Orthorhombic Ni3Au2AgPb2 from first principles

Ni3Au2AgPb2 was built from Ni3Au2AgSn2 (Amm2; itself made from Ni3Sn by substitution) by replacing Sn by Bi, then replacing Bi by Pb.

Method
The geometry is from r2SCAN (VASP, 500 eV cutoff) under symmetry constraints. Values from PBEsol (VASP) and the machine-learned potential PET-OMat-S follow a separate relaxation.

Computing times, on virtual CPUs of a shared Intel Xeon server
Method | k-points | One run
r2SCAN (VASP) | 8×6×6 | not given
r2SCAN (GPAW) | 8×6×6 | 6.5 min on 8 CPUs
PBEsol (VASP) | 8×6×6 | not given
OFR2 (VASP) | 8×6×6 | not given
PET-OMat-S | n/a | under 1 s on 1 CPU
One run is the wall time to compute the 8-atom cell from scratch, at fixed geometry with those k-points, plus any analysis of its bands, orbitals and charges, which differs between methods.

An atom moved by 1.2 Å as the cell relaxed, so its bonds may not be those that it was built with. A machine-learned potential finds that this structure, once disturbed, distorts and gains at least 9 meV per atom. The properties listed below are for a state with no moment on Ni. The density of states is a broadened average over interpolated bands, and can be 20% or more from the value at the Fermi level itself. A review of the runs doubts the density of states, as the average over energy may be far from the value at the Fermi level itself, and can even change the other way.

Structure
The crystal is orthorhombic, Amm2 (No. 38), with a = 4.020 Å, b = 6.819 Å, c = 10.722 Å. Its sites are Ni 2b (1/2, 0, 0.0448), 4e (1/2, 0.191, 0.4418); Ag 2a (0, 0, 0.8709); Pb 2b (1/2, 0, 0.6736), 2a (0, 0, 0.3370); Au 4d (0, 0.220, 0.0951).

Stability
At 0 K, PET-OMat-S finds it unstable, with imaginary vibration in a supercell of 64 atoms (down to 26i cm⁻¹). In r2SCAN it is unstable against its elements.

Properties
Method | Formation energy (eV/atom) | Volume per atom (Å³) | Bulk modulus (GPa) | Density of states at E_F (states/eV per atom)
r2SCAN | 0.210 | 18.37 | n/a | 0.55
PBEsol | 0.204 | 17.54 | n/a | 0.64
PET-OMat-S | 0.195 | 18.80 | 64 | n/a

It has no band gap in r2SCAN, and the states at the Fermi level are mainly Ni d.